Relaxed structures: Ag2La4HgSn

In Ag2La4HgSn, one Sn atom in 4 was replaced by As, Sb or Pb. All runs used one cell of 32 atoms, in which the atoms and the lattice relaxed.

Ag2La4HgSn (Pmmm), relaxed in r2SCAN:
{"group": "Pmmm", "cell": {"a": 3.803, "b": 7.749, "c": 7.883}, "sites": [["Ag", "1c", 0, 0, 0.5], ["Ag", "1g", 0, 0.5, 0.5], ["Hg", "1e", 0, 0.5, 0], ["La", "4v", 0.5, 0.2504, 0.2568], ["Sn", "1a", 0, 0, 0]]}

Ag2La4HgSn (Pmmm), relaxed in PBEsol:
{"group": "Pmmm", "cell": {"a": 3.696, "b": 7.621, "c": 7.834}, "sites": [["Ag", "1c", 0, 0, 0.5], ["Ag", "1g", 0, 0.5, 0.5], ["Hg", "1e", 0, 0.5, 0], ["La", "4v", 0.5, 0.2499, 0.2578], ["Sn", "1a", 0, 0, 0]]}

Ag2La4HgSn (Pmmm), relaxed in HSE06:
{"group": "Pmmm", "cell": {"a": 3.822, "b": 7.759, "c": 7.914}, "sites": [["Ag", "1c", 0, 0, 0.5], ["Ag", "1g", 0, 0.5, 0.5], ["Hg", "1e", 0, 0.5, 0], ["La", "4v", 0.5, 0.2499, 0.2543], ["Sn", "1a", 0, 0, 0]]}

As substituting for Sn in Ag2La4HgSn (Pmmm), 1 in 4, relaxed in r2SCAN:
{"group": "Fmmm", "cell": {"a": 15.238, "b": 15.384, "c": 15.642}, "sites": [["Ag", "8c", 0, 0.25, 0.25], ["Ag", "8d", 0.25, 0, 0.25], ["Ag", "8f", 0.25, 0.25, 0.25], ["Ag", "8i", 0, 0, 0.2555], ["As", "4a", 0, 0, 0], ["Hg", "8e", 0.25, 0.25, 0], ["Hg", "8h", 0, 0.2412, 0.5], ["La", "32p", 0.1201, 0.1185, 0.1205], ["La", "32p", 0.1264, 0.129, 0.3669], ["Sn", "4b", 0, 0, 0.5], ["Sn", "8g", 0.2377, 0, 0.5]]}

As substituting for Sn in Ag2La4HgSn (Pmmm), 1 in 4, relaxed in PBEsol:
{"group": "Fmmm", "cell": {"a": 14.817, "b": 15.166, "c": 15.519}, "sites": [["Ag", "8c", 0, 0.25, 0.25], ["Ag", "8d", 0.25, 0, 0.25], ["Ag", "8f", 0.25, 0.25, 0.25], ["Ag", "8i", 0, 0, 0.2557], ["As", "4a", 0, 0, 0], ["Hg", "8e", 0.25, 0.25, 0], ["Hg", "8h", 0, 0.24, 0.5], ["La", "32p", 0.1195, 0.1187, 0.1209], ["La", "32p", 0.1266, 0.1286, 0.3664], ["Sn", "4b", 0, 0, 0.5], ["Sn", "8g", 0.2371, 0, 0.5]]}

As substituting for Sn in Ag2La4HgSn (Pmmm), 1 in 4, relaxed in HSE06:
{"group": "Fmmm", "cell": {"a": 15.245, "b": 15.424, "c": 15.742}, "sites": [["Ag", "8c", 0, 0.25, 0.25], ["Ag", "8d", 0.25, 0, 0.25], ["Ag", "8f", 0.25, 0.25, 0.25], ["Ag", "8i", 0, 0, 0.2548], ["As", "4a", 0, 0, 0], ["Hg", "8e", 0.25, 0.25, 0], ["Hg", "8h", 0, 0.2411, 0.5], ["La", "32p", 0.1203, 0.1188, 0.1197], ["La", "32p", 0.1264, 0.1287, 0.368], ["Sn", "4b", 0, 0, 0.5], ["Sn", "8g", 0.237, 0, 0.5]]}

As substituting for Sn in Ag2La4HgSn (Pmmm), 1 in 4, relaxed in HISS:
{"group": "Fmmm", "cell": {"a": 15.284, "b": 15.466, "c": 15.76}, "sites": [["Ag", "8c", 0, 0.25, 0.25], ["Ag", "8d", 0.25, 0, 0.25], ["Ag", "8f", 0.25, 0.25, 0.25], ["Ag", "8i", 0, 0, 0.2543], ["As", "4a", 0, 0, 0], ["Hg", "8e", 0.25, 0.25, 0], ["Hg", "8h", 0, 0.2414, 0.5], ["La", "32p", 0.1205, 0.1192, 0.1194], ["La", "32p", 0.1263, 0.1287, 0.3686], ["Sn", "4b", 0, 0, 0.5], ["Sn", "8g", 0.2373, 0, 0.5]]}

Sb substituting for Sn in Ag2La4HgSn (Pmmm), 1 in 4, relaxed in r2SCAN:
{"group": "Fmmm", "cell": {"a": 15.246, "b": 15.476, "c": 15.738}, "sites": [["Ag", "8c", 0, 0.25, 0.25], ["Ag", "8d", 0.25, 0, 0.25], ["Ag", "8f", 0.25, 0.25, 0.25], ["Ag", "8i", 0, 0, 0.2508], ["Hg", "8e", 0.25, 0.25, 0], ["Hg", "8h", 0, 0.2459, 0.5], ["La", "32p", 0.1248, 0.1269, 0.3692], ["La", "32p", 0.1253, 0.1234, 0.1259], ["Sb", "4a", 0, 0, 0], ["Sn", "4b", 0, 0, 0.5], ["Sn", "8g", 0.2411, 0, 0.5]]}

Sb substituting for Sn in Ag2La4HgSn (Pmmm), 1 in 4, relaxed in PBEsol:
{"group": "Fmmm", "cell": {"a": 14.78, "b": 15.254, "c": 15.643}, "sites": [["Ag", "8c", 0, 0.25, 0.25], ["Ag", "8d", 0.25, 0, 0.25], ["Ag", "8f", 0.25, 0.25, 0.25], ["Ag", "8i", 0, 0, 0.2505], ["Hg", "8e", 0.25, 0.25, 0], ["Hg", "8h", 0, 0.2454, 0.5], ["La", "32p", 0.1249, 0.1265, 0.3687], ["La", "32p", 0.1249, 0.1236, 0.1264], ["Sb", "4a", 0, 0, 0], ["Sn", "4b", 0, 0, 0.5], ["Sn", "8g", 0.2412, 0, 0.5]]}

Sb substituting for Sn in Ag2La4HgSn (Pmmm), 1 in 4, relaxed in HSE06:
{"group": "Fmmm", "cell": {"a": 15.285, "b": 15.522, "c": 15.798}, "sites": [["Ag", "8c", 0, 0.25, 0.25], ["Ag", "8d", 0.25, 0, 0.25], ["Ag", "8f", 0.25, 0.25, 0.25], ["Ag", "8i", 0, 0, 0.251], ["Hg", "8e", 0.25, 0.25, 0], ["Hg", "8h", 0, 0.2457, 0.5], ["La", "32p", 0.125, 0.1268, 0.3702], ["La", "32p", 0.1251, 0.1232, 0.1247], ["Sb", "4a", 0, 0, 0], ["Sn", "4b", 0, 0, 0.5], ["Sn", "8g", 0.2408, 0, 0.5]]}

Sb substituting for Sn in Ag2La4HgSn (Pmmm), 1 in 4, relaxed in HISS:
{"group": "Fmmm", "cell": {"a": 15.329, "b": 15.564, "c": 15.818}, "sites": [["Ag", "8c", 0, 0.25, 0.25], ["Ag", "8d", 0.25, 0, 0.25], ["Ag", "8f", 0.25, 0.25, 0.25], ["Ag", "8i", 0, 0, 0.2509], ["Hg", "8e", 0.25, 0.25, 0], ["Hg", "8h", 0, 0.2459, 0.5], ["La", "32p", 0.125, 0.1269, 0.3708], ["La", "32p", 0.1252, 0.1235, 0.1244], ["Sb", "4a", 0, 0, 0], ["Sn", "4b", 0, 0, 0.5], ["Sn", "8g", 0.2412, 0, 0.5]]}

Pb substituting for Sn in Ag2La4HgSn (Pmmm), 1 in 4, relaxed in r2SCAN:
{"group": "Fmmm", "cell": {"a": 15.238, "b": 15.506, "c": 15.778}, "sites": [["Ag", "8c", 0, 0.25, 0.25], ["Ag", "8d", 0.25, 0, 0.25], ["Ag", "8f", 0.25, 0.25, 0.25], ["Ag", "8i", 0, 0, 0.2496], ["Hg", "8e", 0.25, 0.25, 0], ["Hg", "8h", 0, 0.249, 0], ["La", "32p", 0.125, 0.1243, 0.3727], ["La", "32p", 0.1263, 0.1269, 0.1302], ["Pb", "4a", 0, 0, 0], ["Sn", "4b", 0, 0, 0.5], ["Sn", "8g", 0.2461, 0, 0]]}

Pb substituting for Sn in Ag2La4HgSn (Pmmm), 1 in 4, relaxed in PBEsol:
{"group": "Fmmm", "cell": {"a": 14.82, "b": 15.246, "c": 15.677}, "sites": [["Ag", "8c", 0, 0.25, 0.25], ["Ag", "8d", 0.25, 0, 0.25], ["Ag", "8f", 0.25, 0.25, 0.25], ["Ag", "8i", 0, 0, 0.2491], ["Hg", "8e", 0.25, 0.25, 0], ["Hg", "8h", 0, 0.2487, 0], ["La", "32p", 0.1249, 0.1244, 0.3718], ["La", "32p", 0.1264, 0.1264, 0.1305], ["Pb", "4a", 0, 0, 0], ["Sn", "4b", 0, 0, 0.5], ["Sn", "8g", 0.2474, 0, 0]]}

Pb substituting for Sn in Ag2La4HgSn (Pmmm), 1 in 4, relaxed in HSE06:
{"group": "Fmmm", "cell": {"a": 15.312, "b": 15.539, "c": 15.832}, "sites": [["Ag", "8c", 0, 0.25, 0.25], ["Ag", "8d", 0.25, 0, 0.25], ["Ag", "8f", 0.25, 0.25, 0.25], ["Ag", "8i", 0, 0, 0.2498], ["Hg", "8e", 0.25, 0.25, 0], ["Hg", "8h", 0, 0.2491, 0], ["La", "32p", 0.125, 0.1241, 0.3738], ["La", "32p", 0.1264, 0.1267, 0.129], ["Pb", "4a", 0, 0, 0], ["Sn", "4b", 0, 0, 0.5], ["Sn", "8g", 0.2461, 0, 0]]}

Pb substituting for Sn in Ag2La4HgSn (Pmmm), 1 in 4, relaxed in HISS:
{"group": "Fmmm", "cell": {"a": 15.349, "b": 15.578, "c": 15.861}, "sites": [["Ag", "8c", 0, 0.25, 0.25], ["Ag", "8d", 0.25, 0, 0.25], ["Ag", "8f", 0.25, 0.25, 0.25], ["Ag", "8i", 0, 0, 0.2501], ["Hg", "8e", 0.25, 0.25, 0], ["Hg", "8h", 0, 0.2495, 0], ["La", "32p", 0.125, 0.1243, 0.3742], ["La", "32p", 0.1262, 0.1268, 0.1285], ["Pb", "4a", 0, 0, 0], ["Sn", "4b", 0, 0, 0.5], ["Sn", "8g", 0.2462, 0, 0]]}
